Relaxed structures: ZrTi3Si8

One point defect at a time was put into ZrTi3Si8: Si vacancy (next to 2 Si, 4 Ti and 2 Zr); Si vacancy (next to 4 Si, 3 Ti and 1 Zr); Ti vacancy (site 2 of 2). The perfect cell has 36 atoms. Its lattice was held, and the atoms relaxed.

A neutral Si vacancy (next to 2 Si, 4 Ti and 2 Zr) in ZrTi3Si8 (Amm2), 36-atom cell, relaxed in r2SCAN:
35
Lattice="-7.1762 3.5743 0 0 5.3615 -6.947 0 -5.3615 -6.947" pbc="T T T"
Zr -0.012 0.004 -12.464
Si -5.35 -0.001 -10.374
Si -1.822 -0.002 -10.356
Si -3.588 1.773 -10.398
Si -5.366 3.567 -10.374
Si -7.174 1.786 -10.332
Si -0.003 1.787 -10.338
Ti -1.807 -1.83 -8.405
Ti -5.357 1.775 -8.374
Ti -1.805 1.827 -8.407
Ti -5.391 5.349 -8.384
Si -3.592 3.58 -7.871
Si -7.169 -0.004 -7.805
Si -7.161 7.167 -7.799
Si -0.13 -0.005 -7.624
Si -3.315 0.001 -7.411
Si -1.864 -3.537 -6.257
Si -5.313 -0.003 -6.255
Si -1.862 3.538 -6.264
Si -5.33 3.584 -6.283
Si -5.326 7.141 -6.209
Ti -3.623 -1.822 -5.488
Zr -7.158 1.783 -5.524
Ti -3.637 1.825 -5.484
Zr -7.175 5.364 -5.529
Ti -3.583 5.354 -5.503
Si -1.831 -1.762 -3.475
Si -3.589 0 -3.499
Si -1.832 1.763 -3.473
Si -3.589 3.586 -3.451
Si -0.015 0.004 -3.41
Si -5.363 1.796 -3.431
Ti -1.812 0.003 -1.44
Ti -5.344 3.598 -1.42
Si -3.61 1.775 -0.893

A neutral Si vacancy (next to 4 Si, 3 Ti and 1 Zr) in ZrTi3Si8 (Amm2), 36-atom cell, relaxed in r2SCAN:
35
Lattice="-7.1762 3.5743 0 0 5.3615 -6.947 0 -5.3615 -6.947" pbc="T T T"
Zr -0.012 -0.008 -12.457
Si -5.344 0.009 -10.375
Si -1.834 0.033 -10.369
Si -3.55 1.845 -10.407
Si -5.374 3.598 -10.372
Si -0.006 -1.79 -10.327
Si -0.024 1.82 -10.299
Ti -1.81 -1.785 -8.383
Ti -5.377 1.782 -8.378
Ti -5.362 5.356 -8.366
Ti -1.808 1.734 -8.35
Si -3.566 3.572 -7.964
Si -0.014 3.573 -7.876
Si -3.585 -0.009 -7.782
Si -0.014 -0.017 -7.75
Si -0.013 -3.555 -7.748
Si -5.289 3.571 -6.271
Si -1.871 3.571 -6.287
Si -5.351 7.142 -6.254
Si -5.334 0.009 -6.206
Si -1.868 -3.522 -6.138
Si -1.871 -0.049 -6.143
Ti -3.663 -1.792 -5.52
Zr -7.145 1.798 -5.485
Ti -3.592 1.795 -5.486
Zr -0.007 1.788 -5.519
Ti -3.589 5.354 -5.5
Si -3.523 -0.064 -3.455
Si -3.581 3.575 -3.462
Si -5.319 1.754 -3.408
Si -1.817 1.754 -3.42
Si -7.168 3.551 -3.354
Ti -1.795 0.052 -1.403
Ti -5.36 3.586 -1.423
Si -3.576 1.799 -0.838

A neutral Si vacancy (next to 4 Si, 3 Ti and 1 Zr) in ZrTi3Si8 (Amm2), 36-atom cell, relaxed in PBEsol:
35
Lattice="-7.1585 3.5624 0 0 5.3435 -6.8417 0 -5.3435 -6.8417" pbc="T T T"
Zr -0.014 -0.006 -12.281
Si -3.522 1.862 -10.252
Si -0.007 -1.783 -10.172
Si -5.329 0.013 -10.223
Si -1.831 0.029 -10.216
Si -5.368 3.591 -10.222
Si -0.046 1.834 -10.148
Ti -1.808 -1.779 -8.245
Ti -1.806 1.732 -8.207
Ti -5.361 1.778 -8.24
Ti -5.349 5.338 -8.228
Si -3.554 3.561 -7.861
Si -0.016 3.56 -7.778
Si -0.01 -3.544 -7.656
Si -3.578 -0.009 -7.686
Si -0.012 -0.016 -7.659
Si -1.867 3.559 -6.156
Si -5.32 0.009 -6.082
Si -5.276 3.56 -6.144
Si -5.336 7.117 -6.125
Si -1.864 -3.512 -6.016
Si -1.867 -0.046 -6.02
Ti -3.649 -1.785 -5.451
Zr -7.132 1.792 -5.419
Ti -3.58 1.786 -5.417
Zr -0.007 1.78 -5.445
Ti -3.579 5.338 -5.428
Si -3.489 -0.089 -3.407
Si -5.301 1.739 -3.366
Si -1.813 1.752 -3.373
Si -3.574 3.562 -3.413
Si -0.005 -0.041 -3.306
Ti -1.793 0.047 -1.366
Ti -5.348 3.572 -1.392
Si -3.57 1.791 -0.848

A neutral Ti vacancy (site 2 of 2) in ZrTi3Si8 (Amm2), 36-atom cell, relaxed in r2SCAN:
35
Lattice="-7.1762 3.5743 0 0 5.3615 -6.947 0 -5.3615 -6.947" pbc="T T T"
Zr -7.168 3.569 -12.457
Si -5.332 -0.004 -10.371
Si -1.824 -0.001 -10.372
Si -3.588 1.786 -10.408
Si -5.38 3.579 -10.371
Si -7.175 1.79 -10.315
Si -0.012 1.785 -10.324
Si -1.828 3.598 -10.3
Ti -1.821 -1.798 -8.361
Ti -1.807 1.798 -8.363
Ti -5.398 5.361 -8.358
Ti -5.363 1.793 -8.345
Si -3.524 3.696 -7.94
Si -0.041 -3.659 -7.849
Si -3.589 0.009 -7.796
Si -0.002 -0.009 -7.752
Si -0.049 3.672 -7.837
Si -1.868 -3.593 -6.282
Si -5.279 3.562 -6.265
Si -1.872 3.592 -6.284
Si -5.303 7.149 -6.309
Si -5.348 0.013 -6.241
Si -1.86 0.002 -6.198
Zr -0.022 -1.772 -5.477
Zr -7.172 5.353 -5.48
Ti -3.599 5.364 -5.494
Ti -3.59 -1.763 -5.448
Ti -3.57 1.763 -5.446
Si -3.581 3.572 -3.463
Si -3.575 0.002 -3.368
Si -5.358 1.788 -3.424
Si -1.817 1.765 -3.354
Si -0.021 0 -3.283
Ti -5.347 3.568 -1.41
Si -3.516 1.648 -0.98

A neutral Ti vacancy (site 2 of 2) in ZrTi3Si8 (Amm2), 36-atom cell, relaxed in PBEsol:
35
Lattice="-7.1585 3.5624 0 0 5.3435 -6.8417 0 -5.3435 -6.8417" pbc="T T T"
Zr -7.15 3.557 -12.277
Si -3.579 1.781 -10.252
Si -5.319 -0.003 -10.22
Si -1.819 -0.001 -10.219
Si -7.157 1.784 -10.159
Si -0.012 1.778 -10.171
Si -5.365 3.566 -10.219
Si -1.821 3.587 -10.146
Ti -1.819 -1.791 -8.223
Ti -5.348 1.788 -8.207
Ti -1.803 1.791 -8.225
Ti -5.387 5.345 -8.222
Si -0.048 -3.652 -7.752
Si -3.509 3.689 -7.829
Si -3.58 0.009 -7.703
Si -0.003 -0.009 -7.664
Si -0.06 3.667 -7.745
Si -5.291 7.125 -6.186
Si -1.864 -3.58 -6.146
Si -5.332 0.012 -6.116
Si -1.856 0.003 -6.078
Si -5.269 3.551 -6.139
Si -1.866 3.578 -6.147
Ti -3.582 -1.759 -5.379
Zr -0.021 -1.768 -5.407
Ti -3.564 1.758 -5.378
Zr -7.155 5.336 -5.409
Ti -3.59 5.346 -5.419
Si -5.345 1.782 -3.378
Si -3.571 3.56 -3.414
Si -3.571 0.001 -3.325
Si -1.811 1.758 -3.306
Si -0.019 0.001 -3.237
Ti -5.328 3.554 -1.38
Si -3.498 1.635 -0.981
